Relaxed structures: EuCd11

One point defect at a time was put into EuCd11: Cd interstitial; He interstitial. The perfect cell has 24 atoms. Its lattice was held, and the atoms relaxed.

EuCd11 (I41/amd), spin-polarized, relaxed in PBEsol:
{"group": "I4_1/amd", "origin": 2, "cell": {"a": 11.786, "c": 7.599}, "sites": [["Cd", "4b", 0, 0.25, 0.375], ["Cd", "8d", 0, 0, 0.5], ["Cd", "32i", 0.1204, 0.0468, 0.1729], ["Eu", "4a", 0, 0.25, 0.875]]}

A neutral Cd interstitial in EuCd11 (I41/amd), 24-atom cell, spin-polarized, relaxed in PBEsol:
25
Lattice="0 0 -7.5993 5.893 -5.893 -3.7997 -5.893 -5.893 -3.7997" pbc="T T T"
Cd -1.522 -9.827 -12.934
Cd 1.522 -9.827 -12.934
Cd 0 -11.699 -11.096
Cd -2.345 -7.318 -11.133
Cd 2.345 -7.318 -11.133
Cd 0 -8.902 -10.582
Cd 0 -5.938 -10.212
Cd -4.363 -7.385 -9.126
Cd 4.363 -7.385 -9.126
Cd -2.108 -5.833 -8.374
Cd 2.108 -5.833 -8.374
Cd -1.43 -8.617 -8.073
Cd 1.43 -8.617 -8.073
Eu 0 -11.723 -7.839
Cd -1.396 -3.197 -7.785
Cd 1.396 -3.197 -7.785
Cd -3.329 -7.413 -6.194
Cd 3.329 -7.413 -6.194
Cd -3.358 -4.55 -6.144
Cd 3.358 -4.55 -6.144
Eu 0 -6.799 -5.873
Cd 0 -3.875 -5.283
Cd -2.278 -4.437 -3.513
Cd 2.278 -4.437 -3.513
Cd 0 -2.691 -2.647

A neutral He interstitial in EuCd11 (I41/amd), 24-atom cell, spin-polarized, relaxed in PBEsol:
25
Lattice="0 0 -7.5993 5.893 -5.893 -3.7997 -5.893 -5.893 -3.7997" pbc="T T T"
Cd -1.464 -9.564 -12.955
Cd 1.464 -9.564 -12.955
Cd 0 -11.707 -11.328
Cd -2.362 -7.275 -11.07
Cd 2.362 -7.275 -11.07
Cd 0 -8.867 -10.523
Cd 0 -5.85 -9.829
Cd -2.579 -5.826 -8.478
Cd 2.579 -5.826 -8.478
Cd -1.425 -8.438 -8.03
Cd 1.425 -8.438 -8.03
Cd -1.394 -3.299 -7.927
Cd 1.394 -3.299 -7.927
Eu 0 -11.76 -7.719
Cd -3.409 -7.296 -6.118
Cd 3.409 -7.296 -6.118
Cd -3.399 -4.449 -6.106
Cd 3.399 -4.449 -6.106
Eu 0 -6.466 -5.829
He 0 -4.348 -5.463
Cd -1.461 -2.045 -5.311
Cd 1.461 -2.045 -5.311
Cd -2.304 -4.417 -3.485
Cd 2.304 -4.417 -3.485
Cd 0 -2.777 -2.835
